Relaxed structures: AlSc2N3

A uniaxial stress strained AlSc2N3 along [001]. Positive strain is tensile. Indices refer to the conventional cell of the ordered crystal (Immm). On the cubic axes of the simpler crystal in which Sc and Al aren't told apart, [001] is of the type <110>. The atoms and the rest of the lattice relaxed, so that the only stress is the imposed one.

AlSc2N3 (Immm), -0.5% uniaxial strain along [001], relaxed in PBE (VASP):
{"group": "Immm", "cell": {"a": 3.086, "b": 4.474, "c": 9.19}, "sites": [["Al", "2a", 0, 0, 0], ["N", "2d", 0, 0.5, 0], ["N", "4j", 0, 0.5, 0.3447], ["Sc", "4i", 0, 0, 0.3336]]}

AlSc2N3 (Immm), +0.5% uniaxial strain along [001], relaxed in PBE (VASP):
{"group": "Immm", "cell": {"a": 3.084, "b": 4.458, "c": 9.283}, "sites": [["Al", "2a", 0, 0, 0], ["N", "2d", 0, 0.5, 0], ["N", "4j", 0, 0.5, 0.3447], ["Sc", "4i", 0, 0, 0.334]]}

AlSc2N3 (Immm), +1% uniaxial strain along [001], relaxed in PBE (VASP):
{"group": "Immm", "cell": {"a": 3.084, "b": 4.45, "c": 9.329}, "sites": [["Al", "2a", 0, 0, 0], ["N", "2d", 0, 0.5, 0], ["N", "4j", 0, 0.5, 0.3447], ["Sc", "4i", 0, 0, 0.3342]]}

AlSc2N3 (Immm), +1% uniaxial strain along [001], other dimensions held, relaxed in PBE (VASP):
{"group": "Immm", "cell": {"a": 3.085, "b": 4.466, "c": 9.329}, "sites": [["Al", "2a", 0, 0, 0], ["N", "2d", 0, 0.5, 0], ["N", "4j", 0, 0.5, 0.3447], ["Sc", "4i", 0, 0, 0.3342]]}
